Orthorhombic Sc5InN6 from first principles

The starting structure is that of ScN (Fm-3m), with 1/6 of the Sc replaced by In in one ordered arrangement.

Method
Structure relaxed by HSE06 in our DFT code. Relaxed separately: r2SCAN (our DFT code).

Computing times, on virtual CPUs of a shared AMD EPYC server
Method | k-points | One run
HSE06 (our DFT code) | 7×5×3 | 59 s on 2 CPUs
HSE06 (VASP) | 5×4×2 | not given
r2SCAN (our DFT code) | 7×5×3 | 37 s on 1 CPU
revTPSS (VASP) | 7×5×3 | not given
DD-RSH-CAM (our DFT code) | 4×3×2 | 54 s on 1 CPU
One run is the wall time to compute the 12-atom cell from scratch, at fixed geometry with those k-points, plus any analysis of its bands, orbitals and charges, which differs between methods. One run of DD-RSH-CAM (our DFT code) leaves out the run for its permittivity. Semilocal runs correct the energies, forces and stresses of HSE06 (VASP) for a coarse k-mesh, and a single run's time leaves them out.

For the thermal conductivity, force constants were fitted to randomly displaced supercells, with k-meshes of their own, for the phonons' Boltzmann equation with three-phonon, four-phonon and isotope scattering. The crystal is perfect, ordered and at its 0 K volume, and conduction and scattering by electrons are left out. With r2SCAN or PBEsol, half of about 90 measured crystals came within a fifth and nine in ten within a factor of 2, not counting the softest and most anharmonic, for which no value is given. Heat that tunnels between modes is added, by Wigner's formula. A random alloy can conduct several times less than an ordered one, and tens of times less if its masses differ widely.

Structure
The crystal is orthorhombic (Pmmm). Its primitive cell in extended XYZ format, in Å:
12
Lattice="3.1974 0 0 0 4.5173 0 0 0 9.563" pbc="T T T"
N 0 2.259 7.892
N 1.599 0 0
N 0 2.259 1.671
N 1.599 0 3.188
N 0 2.259 4.781
N 1.599 0 6.375
Sc 0 0 7.956
Sc 0 0 1.607
Sc 1.599 2.259 3.198
Sc 0 0 4.781
Sc 1.599 2.259 6.365
In 1.599 2.259 0

Properties
Property | HSE06 | r2SCAN
Band gap (eV) | 1.49 | 0.84
Formation energy (eV/atom) | −1.683 | −1.798
Volume per atom (Å³) | 11.51 | 11.59
Mean lattice thermal conductivity at 300 K (W/(m K)) | n/a | 16.2

In HSE06 the valence edge is mainly N p. Local-orbital PBEsol in the program SIESTA disagrees on the band gap, giving 0.35 eV. PBEsol in our DFT code disagrees on the band gap, giving 0.36 eV.

Stability
At 0 K, PBEsol in our DFT code finds no imaginary vibration at the zone centre.